Relaxed structures: ReVS2Se2

In ReVS2Se2 at 1.5 GPa, every V atom was replaced by Ti, Sn or W. Each began in the structure of ReVS2Se2, and the atoms and the lattice relaxed at 1.5 GPa within its symmetry.

ReTiS2Se2 (P3m1), at 1.5 GPa, relaxed in PBE+D3(BJ) (VASP):
{"group": "P3m1", "cell": {"a": 3.301, "c": 11.678}, "sites": [["Re", "1b", "1/3", "2/3", 0.7598], ["S", "1a", 0, 0, 0.8824], ["S", "1b", "1/3", "2/3", 0.1163], ["Se", "1a", 0, 0, 0.6176], ["Se", "1b", "1/3", "2/3", 0.3843], ["Ti", "1a", 0, 0, 0.2395]]}

ReSnS2Se2 (P3m1), at 1.5 GPa, relaxed in PBE+D3(BJ) (VASP):
{"group": "P3m1", "cell": {"a": 3.472, "c": 11.646}, "sites": [["Re", "1b", "1/3", "2/3", 0.7595], ["S", "1a", 0, 0, 0.876], ["S", "1b", "1/3", "2/3", 0.1026], ["Se", "1a", 0, 0, 0.6251], ["Se", "1b", "1/3", "2/3", 0.3958], ["Sn", "1a", 0, 0, 0.241]]}
